BiSbS2O2 (Cmcm)

This crystal was built from BiSO (I4/mmm) by replacing 50% of the Bi by Sb in an ordered pattern.

How was it computed?
The DFT code relaxed the cell in r2SCAN, with the DFT code's soft PAW datasets, plane waves to 500 eV, Gaussian smearing of 0.1 eV. A copy was also relaxed with the hybrid HSE06 and PBEsol.

Computing times, on virtual CPUs of a shared AMD EPYC server
Method | k-points | One run
r2SCAN | 6×6×6 | 89 s on 1 CPU
PBEsol | 6×6×6 | 51 s on 1 CPU
r2SCAN (second run) | 6×6×6 | 65 s on 1 CPU
HSE06 | 6×6×6 | 66 s on 8 CPUs
r2SCANh | 3×3×3 | 56 s on 2 CPUs
One run is the wall time to compute the 12-atom cell from scratch, at fixed geometry with those k-points, plus any analysis of its bands, orbitals and charges, which differs between methods. Semilocal runs correct the energies, forces and stresses of r2SCANh for a coarse k-mesh, and a single run's time leaves them out.

Spin-orbit coupling is left out of the properties listed below, though the crystal holds Bi and Sb. The formation energy's elemental references include the S8 molecule.

Where are the atoms?
The crystal is orthorhombic (Cmcm). Its primitive cell in POSCAR format:
BiSbS2O2
1.0
-3.8641 3.8641 0
-3.8814 -3.8814 0
1.9407 1.9407 7.3113
O S Bi Sb
4 4 2 2
Direct
0.75 0.5121 0.5
0.25 0.9879 0.5
0.75 0.9879 0.5
0.25 0.5121 0.5
0 0.4261 0.8522
0.5 0.9332 0.8663
0.5 0.0739 0.1478
0 0.5668 0.1337
0 0.1548 0.3096
0.5 0.3452 0.6904
0.5 0.6734 0.3469
0 0.8266 0.6531

What does the calculation predict?
Band gap (eV): r2SCAN gives 0.32, HSE06 gives 0.76, PBEsol gives 0.00
Formation energy (eV/atom): r2SCAN gives −0.814, HSE06 gives −0.684, PBEsol gives −0.818
Volume per atom (Å³): r2SCAN gives 18.28, HSE06 gives 18.13, PBEsol gives 17.87
Harmonic-mean electron mass (m_e): r2SCAN gives 0.368, HSE06 gives 0.360

In r2SCAN the conduction edge is mainly Bi p and Sb p.

What is known of its stability?
At 0 K, r2SCAN finds no imaginary vibration at the zone centre, though PBEsol finds almost no stiffness against one strain.